W2IrPtNi2 (P4mm)

W2IrPtNi2 was derived from Fe2CoPtNi2 (P4mm; itself made from NiFe by substitution) by replacing Fe by W, then replacing Co by Ir.

How was it computed?
r2SCAN: meta-GGA DFT (our DFT code), gave the structure
HSE06: hybrid DFT (our DFT code), relaxed for itself
PBEsol: plane-wave DFT (our DFT code), relaxed for itself
PET-OMat-S: machine-learned potential, relaxed for itself

Computing times, on virtual CPUs of a shared AMD EPYC server
Method | k-points | One run
r2SCAN (our DFT code) | 14×14×3 | 68 s on 1 CPU
r2SCAN (VASP) | 14×14×3 | not given
PBEsol (our DFT code) | 14×14×3 | 47 s on 1 CPU
HLE17 (VASP) | 14×14×3 | not given
LAK (VASP) | 14×14×3 | not given
HSE06 (our DFT code) | 11×11×3 | 64 s on 4 CPUs
RPA@PBEsol (VASP) | n/a | not given
PET-OMat-S | n/a | under 1 s on 1 CPU
One run is the wall time to compute the 6-atom cell from scratch, at fixed geometry with those k-points, plus any analysis of its bands, orbitals and charges, which differs between methods. The RPA's time for a cell covers about twenty starts of its program, on the primitive cell and several k-meshes, which count as one run.

The properties listed below are for a state with no moment on Ni. HSE06 tends to make a metal's bands too wide and its moments too large, so a GGA is often nearer to measurement. The density of states is a broadened average over interpolated bands, and can be 20% or more from the value at the Fermi level itself.

What does the calculation predict?
Property | r2SCAN | HSE06 | PBEsol | PET-OMat-S
Formation energy (eV/atom) | −0.004 | 0.057 | −0.046 | −0.043
Volume per atom (Å³) | 13.69 | 13.59 | 13.53 | 13.99
Bulk modulus (GPa) | 281 | 281 | 290 | 255
Density of states at E_F (states/eV per atom) | 0.88 | 0.58 | 0.94 | n/a
Shear modulus (GPa) | 114 | 116 | 121 | 106
Debye temperature from elasticity (K) | 354 | 357 | 364 | 343
Highest phonon at Γ (cm⁻¹) | n/a | 256 | 253 | 244

It has no band gap in r2SCAN. It has none in HSE06 either.

What is known of its stability?
At 0 K, PBEsol finds no imaginary vibration at the zone centre. The RPA's numerical error is about 5 meV per atom in a crystal with a clear gap and 15 in one without (40 in a magnetic metal), or at times three times that, so it doesn't resolve smaller differences. Its formation energies count from magnetic elements whose own energies can be 0.1 to 0.2 eV per atom off. In RPA@PBEsol (VASP), at the r2SCAN geometry and so with some strain energy, this crystal's formation energy from the elements is −0.017 eV/atom.

Where are the atoms?
The crystal is tetragonal (P4mm). Its primitive cell in extended XYZ format, in Å:
6
Lattice="2.7152 0 0 0 2.7152 0 0 0 11.1416" pbc="T T T"
W 0 0 0.018
W 0 0 7.521
Ir 1.358 1.358 5.646
Ni 1.358 1.358 1.754
Ni 1.358 1.358 9.344
Pt 0 0 3.571